Nb3Pd4Si4 (Immm)

This crystal was derived from Zr3Pd4Si4 (Immm) by replacing Zr by Nb.

Our DFT code relaxed the cell in r2SCAN, with our DFT code's soft PAW datasets, plane waves to 500 eV, Gaussian smearing of 0.1 eV. A copy was also relaxed with the hybrid HSE06 (our DFT code), PBEsol (our DFT code) and the machine-learned potential MACE-MPA-0.

Computing times, on virtual CPUs of a shared AMD EPYC server
Method | k-points | One run
r2SCAN (our DFT code) | 8×8×8 | 2.4 min on 1 CPU
r2SCAN (VASP) | 8×8×8 | not given
PBEsol (our DFT code) | 8×8×8 | 79 s on 1 CPU
OFR2 (VASP) | 8×8×8 | not given
r2SCAN+rVV10 (our DFT code) | 8×8×8 | 86 s on 1 CPU
HSE06 (our DFT code) | 8×8×8 | 57 s on 16 CPUs
MACE-MPA-0 | n/a | under 1 s on 1 CPU
One run is the wall time to compute the 11-atom cell from scratch, at fixed geometry with those k-points, plus any analysis of its bands, orbitals and charges, which differs between methods.

HSE06 tends to make a metal's bands too wide and its moments too large, so a GGA is often nearer to measurement. The density of states is a broadened average over interpolated bands, and can be 20% or more from the value at the Fermi level itself.

data_Nb3Pd4Si4
_symmetry_space_group_name_H-M 'Immm'
_symmetry_Int_Tables_number 71
_cell_length_a 3.87
_cell_length_b 6.763
_cell_length_c 12.824
_cell_angle_alpha 90
_cell_angle_beta 90
_cell_angle_gamma 90
loop_
_atom_site_label
_atom_site_fract_x
_atom_site_fract_y
_atom_site_fract_z
Si1 0 0.2003 0.5
Si2 0 0 0.2162
Nb1 0 0 0
Nb2 0 0.5 0.1043
Pd1 0 0.2961 0.3257

At 0 K, MACE-MPA-0 finds no imaginary vibration in a supercell of 44 atoms.

Formation energy (eV/atom): r2SCAN gives −0.578, HSE06 gives −0.689, PBEsol gives −0.628, MACE-MPA-0 gives −0.591
Volume per atom (Å³): r2SCAN gives 15.25, HSE06 gives 15.14, PBEsol gives 15.00, MACE-MPA-0 gives 15.05
Bulk modulus (GPa): MACE-MPA-0 gives 180
Density of states within 0.4 eV of E_F (states/eV per atom): r2SCAN gives 0.53, HSE06 gives 0.39, PBEsol gives 0.60

It has no band gap in r2SCAN, and the states at the Fermi level are mainly Nb d and Pd d. It has none in HSE06 either.